Relaxed structures: Pb4SSeTe2

Films of Pb4SSeTe2 with (010) faces were cut to different thicknesses. Each has the bulk's composition, and bare surfaces. Indices refer to the conventional cell of the ordered crystal (C2/m). On the hexagonal axes of the simpler crystal in which S and Se aren't told apart, (010) is of the type {11-20}. The in-plane lattice was held at the bulk's, and all atoms relaxed.

Pb4SSeTe2 (C2/m), relaxed in PBEsol (VASP):
{"group": "C2/m", "cell": {"a": 14.571, "b": 4.4, "c": 7.619, "beta": 100.03}, "sites": [["Pb", "4i", 0.1129, 0, 0.3784], ["Pb", "4i", 0.1155, 0.5, 0.8642], ["S", "2d", 0, 0.5, 0.5], ["Se", "2a", 0, 0, 0], ["Te", "4i", 0.2462, 0.5, 0.2489]]}

The (010) surface of Pb4SSeTe2 (C2/m), 4.4 Å film, relaxed in PBEsol (VASP):
16
Lattice="7.6193 0.0001 0 -2.538 14.3479 0 0 0 15.1999" pbc="T T F"
Te 1.269 3.486 6.445
Te 3.812 10.862 6.445
Pb 3.872 5.402 6.575
Se -1.269 7.174 6.581
Pb 1.209 8.946 6.575
Pb 6.221 1.665 6.82
Pb -1.14 12.683 6.82
S 3.81 0 7.091
S 2.541 7.174 8.109
Pb 0.129 5.509 8.38
Pb 4.952 8.839 8.38
Se 0 0 8.619
Pb 2.478 1.772 8.625
Pb 2.603 12.576 8.625
Te 5.081 3.688 8.755
Te 0 10.66 8.755

The (010) surface of Pb4SSeTe2 (C2/m), 6.6 Å film, relaxed in PBEsol (VASP):
24
Lattice="7.6193 0.0001 0 -2.538 14.3479 0 0 0 17.3998" pbc="T T F"
Te 1.268 3.601 6.399
Te 3.813 10.747 6.399
Pb 6.141 1.507 6.612
Pb -1.06 12.841 6.612
Pb 3.753 5.566 6.652
Se -1.269 7.174 6.663
Pb 1.329 8.782 6.652
S 3.81 0 6.818
Se 0 0 8.7
Pb 2.469 1.855 8.7
Te 5.108 3.584 8.7
Pb 0.041 5.46 8.7
S 2.541 7.174 8.7
Pb 5.04 8.888 8.7
Te -0.026 10.764 8.7
Pb 2.612 12.493 8.7
S 3.81 0 10.582
Pb 3.753 5.566 10.747
Se -1.269 7.174 10.737
Pb 1.329 8.782 10.747
Pb 6.141 1.507 10.788
Pb -1.06 12.841 10.788
Te 1.268 3.601 11.001
Te 3.813 10.747 11.001

The (010) surface of Pb4SSeTe2 (C2/m), 8.8 Å film, relaxed in PBEsol (VASP):
32
Lattice="7.6193 0.0001 0 -2.538 14.3479 0 0 0 19.5997" pbc="T T F"
Te 1.281 3.516 6.365
Te 3.801 10.832 6.365
Se -1.269 7.174 6.529
S 3.81 0 6.742
Pb 6.277 1.604 6.662
Pb 3.798 5.536 6.66
Pb 1.283 8.812 6.66
Pb -1.196 12.744 6.662
Pb 0.088 5.471 8.391
Pb 4.993 8.877 8.391
Pb 2.537 1.7 8.466
S 2.541 7.174 8.459
Pb 2.544 12.648 8.466
Se 0 0 8.606
Te 5.109 3.606 8.608
Te -0.028 10.742 8.608
Te 1.241 3.568 10.992
Se -1.269 7.174 10.994
Te 3.84 10.78 10.992
S 3.81 0 11.141
Pb 3.813 5.474 11.134
Pb 1.268 8.874 11.134
Pb 6.262 1.703 11.208
Pb -1.181 12.645 11.208
Pb 2.552 1.638 12.939
Pb 0.073 5.57 12.937
S 2.541 7.174 12.858
Pb 5.008 8.778 12.937
Pb 2.529 12.71 12.939
Se 0 0 13.071
Te 5.07 3.658 13.235
Te 0.012 10.69 13.235

The (010) surface of Pb4SSeTe2 (C2/m), 11.0 Å film, relaxed in PBEsol (VASP):
40
Lattice="7.6193 0.0001 0 -2.538 14.3479 0 0 0 21.7995" pbc="T T F"
Te 1.258 3.535 6.403
Te 3.824 10.813 6.403
Se -1.269 7.174 6.571
Pb 6.238 1.627 6.653
Pb 3.775 5.563 6.681
Pb 1.306 8.785 6.681
Pb -1.157 12.721 6.653
S 3.81 0 6.774
Se 0 0 8.609
Pb 2.542 1.717 8.593
Pb 0.053 5.473 8.552
S 2.541 7.174 8.59
Pb 5.028 8.875 8.552
Pb 2.54 12.631 8.593
Te 5.084 3.634 8.69
Te -0.002 10.714 8.69
S 3.81 0 10.9
Pb 6.237 1.597 10.9
Te 1.231 3.578 10.9
Pb 3.762 5.576 10.9
Se -1.269 7.174 10.9
Pb 1.32 8.772 10.9
Te 3.85 10.77 10.9
Pb -1.156 12.751 10.9
Te 5.084 3.634 13.109
Te -0.002 10.714 13.109
Se 0 0 13.191
Pb 2.542 1.717 13.207
Pb 0.053 5.473 13.248
S 2.541 7.174 13.21
Pb 5.028 8.875 13.248
Pb 2.54 12.631 13.207
S 3.81 0 15.025
Pb 6.238 1.627 15.146
Pb 3.775 5.563 15.119
Pb 1.306 8.785 15.119
Pb -1.157 12.721 15.146
Se -1.269 7.174 15.228
Te 1.258 3.535 15.397
Te 3.824 10.813 15.397
